Computed properties of SrHfO2Te (P4/mmm)

SrHfO2Te was modelled from BaHfO2S (Pmm2; itself made from BaHfO3 by substitution) by replacing Ba by Sr, then replacing S by Te.

How was it computed?
VASP relaxed the cell in PBE, with PBE PAW potentials (O, Sr_sv, Te, Hf_pv), a 520 eV cutoff, Gaussian smearing of 0.02 eV. That geometry also served for the hybrid HSE06@PBE (GPAW) and r2SCAN (GPAW). A copy was also relaxed with the machine-learned potential MACE-MPA-0.

Computing times, on virtual CPUs of a shared server
Method | k-points | One run
PBE (VASP) | 5×7×7 | not given
r2SCAN (GPAW) | 5×7×7 | 13 min on 2 CPUs
HSE06@PBE (GPAW) | 3×4×4 | 6.6 min on 2 CPUs
MACE-MPA-0 | n/a | under 1 s on 1 CPU
One run is the wall time to compute the 5-atom cell from scratch, at fixed geometry with those k-points, plus any analysis of its bands, orbitals and charges, which differs between methods.

A machine-learned potential finds that this structure, once disturbed, distorts and gains at least 350 meV per atom. Spin-orbit coupling is left out of the properties listed below, though the crystal holds Te.

Where are the atoms?
{"space_group": "P4/mmm (No. 123)", "abc_angstrom": [4.262, 4.262, 5.807], "angles": [90, 90, 90], "sites": [["O", "2f", 0, 0.5, 0], ["Te", "1b", 0, 0, 0.5], ["Sr", "1d", 0.5, 0.5, 0.5], ["Hf", "1a", 0, 0, 0]]}

Sr has 4 Te at 3.01 Å; Hf has 4 O at 2.13 and 2 Te at 2.90 Å.

What is known of its stability?
At 0 K, PBE finds it unstable, with imaginary vibration at the zone centre (down to 138i cm⁻¹).

What does the calculation predict?
Band gap (eV): PBE gives 1.46, HSE06@PBE gives 2.90, r2SCAN gives 1.97
Formation energy (eV/atom): PBE gives −2.229, MACE-MPA-0 gives −2.311
Volume per atom (Å³): PBE gives 21.10, MACE-MPA-0 gives 20.82
Bulk modulus (GPa): MACE-MPA-0 gives 108
Harmonic-mean electron mass (m_e): PBE gives 0.286
Highest TO phonon at Γ (cm⁻¹): PBE gives 340, MACE-MPA-0 gives 332

In PBE the gap is indirect; the valence edge is mainly O p; the conduction edge is mainly Sr d.